Computed properties of Lu3O (P6322)

This crystal was built from Y3O (P6322) by replacing Y by Lu.

How was it computed?
The geometry is from PBEsol (our DFT code, 420 eV cutoff) under symmetry constraints. Single-point runs followed with r2SCAN+SOC (VASP). Values from the hybrid HSE06 (our DFT code) and the machine-learned potential SevenNet-l3i5 follow a separate relaxation.

Computing times, on virtual CPUs of a shared AMD EPYC server
Method | k-points | One run
PBEsol (our DFT code) | 7×7×7 | 59 s on 1 CPU
r2SCAN (our DFT code) | 7×7×7 | 63 s on 1 CPU
r2SCAN+SOC (VASP) | 7×7×7 | not given
HSE06 (our DFT code) | 6×6×6 | 90 s on 8 CPUs
SevenNet-l3i5 | n/a | under 1 s on 1 CPU
One run is the wall time to compute the 8-atom cell from scratch, at fixed geometry with those k-points, plus any analysis of its bands, orbitals and charges, which differs between methods.

HSE06 tends to make a metal's bands too wide and its moments too large, so a GGA is often nearer to measurement. The density of states is a broadened average over interpolated bands, and can be 20% or more from the value at the Fermi level itself.

Where are the atoms?
The crystal is hexagonal (P6322). Its primitive cell in POSCAR format:
Lu3O
1.0
5.898 0 0
-2.949 5.1078 0
0 0 5.3828
O Lu
2 6
Direct
0.3333 0.6667 0.25
0.6667 0.3333 0.75
0.3467 0 0
0.3467 0.3467 0.5
0 0.3467 0
0.6533 0 0.5
0.6533 0.6533 0
0 0.6533 0.5

What is known of its stability?
At 0 K, PBEsol finds no imaginary vibration at the zone centre, though SevenNet-l3i5 finds it unstable against strain.

What does the calculation predict?
Property | Method and value
Formation energy (eV/atom) | PBEsol gives −1.417, HSE06 gives −1.390, SevenNet-l3i5 gives −1.493
Volume per atom (Å³) | PBEsol gives 20.27, HSE06 gives 21.74, SevenNet-l3i5 gives 19.89
Bulk modulus (GPa) | PBEsol gives 79
Density of states at E_F (states/eV per atom) | PBEsol gives 1.05, HSE06 gives 0.79, r2SCAN+SOC gives 0.96
Shear modulus (GPa) | PBEsol gives 49
Debye temperature from elasticity (K) | PBEsol gives 254
Highest phonon at Γ (cm⁻¹) | PBEsol gives 321, HSE06 gives 291, SevenNet-l3i5 gives 192

It has no band gap in PBEsol, and the states at the Fermi level are mainly Lu d. It has none in HSE06 either.